Tetragonal BaTiAg2Sb4 from first principles

BaTiAg2Sb4 was derived from BaZrAg2Sb4 (P4mm; itself made from LaAgSb2 by substitution) by replacing Zr by Ti.

LDA: plane-wave DFT (VASP), gave the structure
PET-OMAD-S: machine-learned potential, relaxed for itself

Computing times, on virtual CPUs of a shared server
Method | k-points | One run
LDA (VASP) | 10×10×4 | 4.4 min on 1 CPU
PET-OMAD-S | n/a | under 1 s on 1 CPU
One run is the wall time to compute the 8-atom cell from scratch, at fixed geometry with those k-points, plus any analysis of its bands, orbitals and charges, which differs between methods.

A machine-learned potential finds that this structure, once disturbed, distorts and gains at least 9 meV per atom. The density of states is a broadened average over interpolated bands, and can be 20% or more from the value at the Fermi level itself.

The crystal is tetragonal (P4mm). Its primitive cell in JSON:
{"lattice_angstrom": [[4.2572, 0.0, 0.0], [0.0, -4.2572, 0.0], [0.0, 0.0, -10.6668]], "species": ["Ti", "Ag", "Ag", "Sb", "Sb", "Sb", "Sb", "Ba"], "fractional": [[0.5, 0.5, 0.2587], [0.0, 0.5, 0.0255], [0.5, 0.0, 0.0255], [0.0, 0.0, 0.1944], [0.5, 0.5, 0.8621], [0.0, 0.5, 0.4538], [0.5, 0.0, 0.4538], [0.0, 0.0, 0.726]]}

Property | Method and value
Formation energy (eV/atom) | LDA gives −0.336, PET-OMAD-S gives −0.345
Volume per atom (Å³) | LDA gives 24.16, PET-OMAD-S gives 24.76
Bulk modulus (GPa) | PET-OMAD-S gives 56
Density of states at E_F (states/eV per atom) | LDA gives 0.53

It has no band gap in LDA, and the states at the Fermi level are mainly Ti d and Sb p.

At 0 K, PET-OMAD-S finds no imaginary vibration in a supercell of 32 atoms.